Relaxed structures: Sc2Ni2Sn

Films of Sc2Ni2Sn with (100) faces were cut to different thicknesses. Each has the bulk's composition, and bare surfaces. The in-plane lattice was held at the bulk's, and all atoms relaxed.

Sc2Ni2Sn (P4/mbm), relaxed in PBE (VASP):
{"group": "P4/mbm", "cell": {"a": 7.114, "c": 3.404}, "sites": [["Ni", "4g", 0.1233, 0.3767, 0], ["Sc", "4h", 0.1702, 0.6702, 0.5], ["Sn", "2a", 0, 0, 0]]}

The (100) surface of Sc2Ni2Sn (P4/mbm), 3.6 Å film, relaxed in PBE (VASP):
5
Lattice="7.1144 0 0 0 3.4039 0 0 0 15.4223" pbc="T T F"
Sc 4.635 1.702 6.616
Ni 2.524 0 6.988
Sn 0 0 7.711
Ni 4.59 0 8.434
Sc 2.479 1.702 8.806

The (100) surface of Sc2Ni2Sn (P4/mbm), 7.1 Å film, relaxed in PBE (VASP):
10
Lattice="7.1144 0 0 0 3.4039 0 0 0 18.9799" pbc="T T F"
Sc 4.724 1.702 6.69
Ni 2.642 0 6.898
Sn 0.03 0 7.65
Ni 4.471 0 8.585
Sc 2.361 1.702 8.912
Sc 5.918 1.702 10.068
Ni 0.914 0 10.395
Sn 3.587 0 11.329
Ni 6.199 0 12.081
Sc 1.167 1.702 12.29

The (100) surface of Sc2Ni2Sn (P4/mbm), 10.7 Å film, relaxed in PBE (VASP):
15
Lattice="7.1144 0 0 0 3.4039 0 0 0 22.5374" pbc="T T F"
Sc 4.666 1.702 6.693
Ni 2.585 0 6.914
Sn 7.104 0 7.667
Ni 4.444 0 8.56
Sc 2.338 1.702 8.938
Sc 5.886 1.702 10.093
Ni 0.852 0 10.355
Sn 3.557 0 11.269
Ni 6.262 0 12.182
Sc 1.228 1.702 12.445
Sc 4.776 1.702 13.599
Ni 2.671 0 13.977
Sn 0.011 0 14.871
Ni 4.53 0 15.623
Sc 2.449 1.702 15.844
